Relaxed structures: LaYRuCu

Films of LaYRuCu with (110) faces were cut to different thicknesses. Each has the bulk's composition, and bare surfaces. The in-plane lattice was held at the bulk's, and all atoms relaxed.

LaYRuCu (F-43m), relaxed in PBEsol:
{"group": "F-43m", "cell": {"a": 6.928}, "sites": [["Cu", "4d", 0.25, 0.25, 0.75], ["La", "4a", 0, 0, 0], ["Ru", "4c", 0.25, 0.25, 0.25], ["Y", "4b", 0, 0, 0.5]]}

The (110) surface of LaYRuCu (F-43m), 4.9 Å film, relaxed in r2SCAN:
8
Lattice="7.0156 0 0 0 4.9607 0 0 0 15.4495" pbc="T T F"
La 3.502 2.48 6.166
Y 6.964 2.48 6.459
Cu 1.51 0 6.853
Ru 5.563 0 7.32
Ru 2.055 2.48 8.129
Cu 5.017 2.48 8.597
Y 3.456 0 8.991
La 7.01 0 9.283

The (110) surface of LaYRuCu (F-43m), 4.9 Å film, relaxed in PBEsol:
8
Lattice="6.9277 0 0 0 4.8986 0 0 0 15.4495" pbc="T T F"
La 3.468 2.449 6.199
Y 6.882 2.449 6.461
Cu 1.513 0 6.86
Ru 5.456 0 7.261
Ru 1.992 2.449 8.188
Cu 4.977 2.449 8.59
Y 3.418 0 8.989
La 0.004 0 9.251

The (110) surface of LaYRuCu (F-43m), 7.3 Å film, relaxed in r2SCAN:
12
Lattice="7.0156 0 0 0 4.9607 0 0 0 17.899" pbc="T T F"
La 3.61 2.48 6.295
Y 0.049 2.48 6.586
Cu 1.701 0 6.673
Ru 5.33 0 6.782
Y 3.458 0 8.95
La 6.879 0 8.95
Ru 1.816 2.48 8.95
Cu 5.053 2.48 8.95
Ru 5.33 0 11.117
Cu 1.701 0 11.226
Y 0.049 2.48 11.313
La 3.61 2.48 11.604

The (110) surface of LaYRuCu (F-43m), 7.3 Å film, relaxed in PBEsol:
12
Lattice="6.9277 0 0 0 4.8986 0 0 0 17.899" pbc="T T F"
La 3.558 2.449 6.329
Y 0.039 2.449 6.593
Cu 1.693 0 6.678
Ru 5.239 0 6.807
Y 3.421 0 8.95
La 6.827 0 8.95
Ru 1.785 2.449 8.95
Cu 5.012 2.449 8.95
Ru 5.239 0 11.092
Cu 1.693 0 11.221
Y 0.039 2.449 11.306
La 3.558 2.449 11.57

The (110) surface of LaYRuCu (F-43m), 9.8 Å film, relaxed in r2SCAN:
16
Lattice="7.0156 0 0 0 4.9607 0 0 0 20.3486" pbc="T T F"
La 3.523 2.48 6.261
Y 0.013 2.48 6.461
Cu 1.628 0 6.718
Ru 5.465 0 7.01
Ru 1.923 2.48 8.495
Cu 5.106 2.48 8.663
Y 3.475 0 8.966
La 6.93 0 9.026
La 3.422 2.48 11.322
Y 6.982 2.48 11.382
Cu 1.598 0 11.685
Ru 5.431 0 11.853
Ru 1.957 2.48 13.338
Cu 5.136 2.48 13.631
Y 3.521 0 13.887
La 0.015 0 14.088

The (110) surface of LaYRuCu (F-43m), 9.8 Å film, relaxed in PBEsol:
16
Lattice="6.9277 0 0 0 4.8986 0 0 0 20.3486" pbc="T T F"
La 3.491 2.449 6.302
Y 0.011 2.449 6.493
Cu 1.622 0 6.775
Ru 5.361 0 7.018
Ru 1.872 2.449 8.537
Cu 5.061 2.449 8.675
Y 3.436 0 8.995
La 6.856 0 9.06
La 3.392 2.449 11.289
Y 6.9 2.449 11.353
Cu 1.597 0 11.674
Ru 5.336 0 11.811
Ru 1.897 2.449 13.33
Cu 5.086 2.449 13.573
Y 3.475 0 13.855
La 0.028 0 14.046

The (110) surface of LaYRuCu (F-43m), 12.2 Å film, relaxed in r2SCAN:
20
Lattice="7.0156 0 0 0 4.9607 0 0 0 22.7981" pbc="T T F"
La 3.581 2.48 6.232
Y 0.076 2.48 6.514
Cu 1.662 0 6.64
Ru 5.437 0 6.893
Cu 5.111 2.48 8.693
Ru 1.829 2.48 8.76
Y 3.438 0 8.906
La 6.912 0 8.97
Cu 1.783 0 11.399
Ru 5.158 0 11.399
Y 0.04 2.48 11.399
La 3.573 2.48 11.399
La 6.912 0 13.828
Y 3.438 0 13.892
Ru 1.829 2.48 14.038
Cu 5.111 2.48 14.105
Ru 5.437 0 15.905
Cu 1.662 0 16.158
Y 0.076 2.48 16.284
La 3.581 2.48 16.566

The (110) surface of LaYRuCu (F-43m), 12.2 Å film, relaxed in PBEsol:
20
Lattice="6.9277 0 0 0 4.8986 0 0 0 22.7981" pbc="T T F"
La 3.529 2.449 6.304
Y 0.057 2.449 6.548
Cu 1.641 0 6.7
Ru 5.342 0 6.931
Cu 5.068 2.449 8.734
Ru 1.801 2.449 8.776
Y 3.407 0 8.939
La 6.849 0 9.011
Cu 1.773 0 11.399
Ru 5.094 0 11.399
Y 0.033 2.449 11.399
La 3.525 2.449 11.399
La 6.849 0 13.787
Y 3.407 0 13.859
Ru 1.801 2.449 14.022
Cu 5.068 2.449 14.064
Ru 5.342 0 15.867
Cu 1.641 0 16.098
Y 0.057 2.449 16.25
La 3.529 2.449 16.494
